Relaxed structures: CsIBr6

The crystal structure of CsIBr6 was changed from P-1 to P1 or C2/m. The composition was held, and the atoms and the lattice relaxed within each structure's symmetry.

CsIBr6 (P-1), started as P-1, relaxed in TM (VASP):
{"group": "P-1", "cell": {"a": 5.401, "b": 6.741, "c": 8.835, "alpha": 105.86, "beta": 93.35, "gamma": 104.24}, "sites": [["Br", "2i", 0.0937, 0.7215, 0.2904], ["Br", "2i", 0.1348, 0.9206, 0.9123], ["Br", "2i", 0.4558, 0.7352, 0.6732], ["Cs", "1e", 0.5, 0.5, 0], ["I", "1g", 0, 0.5, 0.5]]}

CsIBr6 (P-1), started as P-1, relaxed in HSE06 (VASP) (doubtful: it relaxed to a cell whose proportions differ from the given one's by over 8%):
{"group": "P-1", "cell": {"a": 5.828, "b": 7.713, "c": 8.65, "alpha": 103.27, "beta": 91.62, "gamma": 109.16}, "sites": [["Br", "2i", 0.0986, 0.6845, 0.2707], ["Br", "2i", 0.1176, 0.9337, 0.9134], ["Br", "2i", 0.4091, 0.7459, 0.6774], ["Cs", "1e", 0.5, 0.5, 0], ["I", "1g", 0, 0.5, 0.5]]}

CsIBr6 (C2/m), unstable to distortion according to a learned potential, relaxed in PBEsol (GPAW):
{"group": "C2/m", "cell": {"a": 8.944, "b": 11.243, "c": 6.487, "beta": 108.16}, "sites": [["Br", "4i", 0.2193, 0, 0.5711], ["Br", "8j", 0.1654, 0.3107, 0.8583], ["Cs", "2a", 0, 0, 0], ["I", "2d", 0, 0.5, 0.5]]}

CsIBr6 (C2/m), unstable to distortion according to a learned potential, relaxed in TM (VASP):
{"group": "C2/m", "cell": {"a": 8.916, "b": 11.149, "c": 6.428, "beta": 105.03}, "sites": [["Br", "4i", 0.2156, 0, 0.5708], ["Br", "8j", 0.1667, 0.308, 0.8613], ["Cs", "2a", 0, 0, 0], ["I", "2d", 0, 0.5, 0.5]]}

CsIBr6 (C2/m), unstable to distortion according to a learned potential, relaxed in HSE06 (VASP) (doubtful: it relaxed to a cell whose proportions differ from the given one's by over 8%):
{"group": "C2/m", "cell": {"a": 9.181, "b": 12.699, "c": 6.476, "beta": 108.6}, "sites": [["Br", "4i", 0.2284, 0, 0.5735], ["Br", "8j", 0.1752, 0.3064, 0.8669], ["Cs", "2a", 0, 0, 0], ["I", "2d", 0, 0.5, 0.5]]}

CsIBr6 (C2/m), unstable to distortion according to a learned potential, relaxed in WC (SIESTA):
{"group": "C2/m", "cell": {"a": 8.933, "b": 11.385, "c": 6.551, "beta": 108.15}, "sites": [["Br", "4i", 0.2143, 0, 0.5672], ["Br", "8j", 0.1652, 0.3108, 0.8582], ["Cs", "2a", 0, 0, 0], ["I", "2d", 0, 0.5, 0.5]]}
